Computed properties of NbIr2 (C2/m)

NbIr2 was built from CrIr2 (C2/m) by replacing Cr by Nb.

Method
The geometry is from r2SCAN (500 eV cutoff) under symmetry constraints. Values from the hybrid HSE06, PBEsol and the machine-learned potential MACE-MPA-0 follow a separate relaxation.

Computing times, on virtual CPUs of a shared AMD EPYC server
Method | k-points | One run
r2SCAN | 14×14×6 | 2.7 min on 1 CPU
PBEsol | 14×14×6 | 1.7 min on 1 CPU
r2SCAN+rVV10 | 14×14×6 | 2.1 min on 4 CPUs
HISS | 11×11×5 | 58 s on 8 CPUs
HSE06 | 11×11×5 | 72 s on 8 CPUs
MACE-MPA-0 | n/a | under 1 s on 1 CPU
PBEsol+DMFT (w2dynamics) | 12×12×6 | not given
One run is the wall time to compute the 6-atom cell from scratch, at fixed geometry with those k-points, plus any analysis of its bands, orbitals and charges, which differs between methods. DMFT's k-points and times are for primitive cells, which can have fewer atoms, and one run covers its bands and all the iterations of its loop.

HSE06 tends to make a metal's bands too wide and its moments too large, so a GGA is often nearer to measurement. The density of states is a broadened average over interpolated bands, and can be 20% or more from the value at the Fermi level itself.

Structure
data_NbIr2
_symmetry_space_group_name_H-M 'C2/m'
_symmetry_Int_Tables_number 12
_cell_length_a 10.183
_cell_length_b 2.789
_cell_length_c 6.703
_cell_angle_alpha 90
_cell_angle_beta 104.79
_cell_angle_gamma 90
loop_
_atom_site_label
_atom_site_fract_x
_atom_site_fract_y
_atom_site_fract_z
Nb1 0.0351 0 0.2916
Ir1 0.3119 0 0.3703
Ir2 0.641 0 0.0203

Properties
Formation energy (eV/atom): r2SCAN gives −0.449, HSE06 gives −0.506, PBEsol gives −0.408, MACE-MPA-0 gives −0.429
Volume per atom (Å³): r2SCAN gives 15.34, HSE06 gives 15.13, PBEsol gives 15.08, MACE-MPA-0 gives 15.50
Bulk modulus (GPa): r2SCAN gives 288, PBEsol gives 301, MACE-MPA-0 gives 284
Density of states at E_F (states/eV per atom): r2SCAN gives 0.85, HSE06 gives 0.66, PBEsol gives 0.92
Shear modulus (GPa): r2SCAN gives 114, PBEsol gives 124, MACE-MPA-0 gives 107
Debye temperature from elasticity (K): r2SCAN gives 346, PBEsol gives 359, MACE-MPA-0 gives 336

It has no band gap in r2SCAN, and the states at the Fermi level are mainly Ir d and Nb d. It has none in HISS or HSE06 either. Dynamical mean-field theory (PBEsol+DMFT in w2dynamics; U = 3 eV and J = 0.48 eV on Nb d) describes the paramagnet at 600 K. Such results depend on U and J. The paramagnet is a Fermi liquid. It has a mass enhancement of 1.0 and no large unscreened d moment.

Stability
At 0 K, PBEsol finds no imaginary vibration at the zone centre.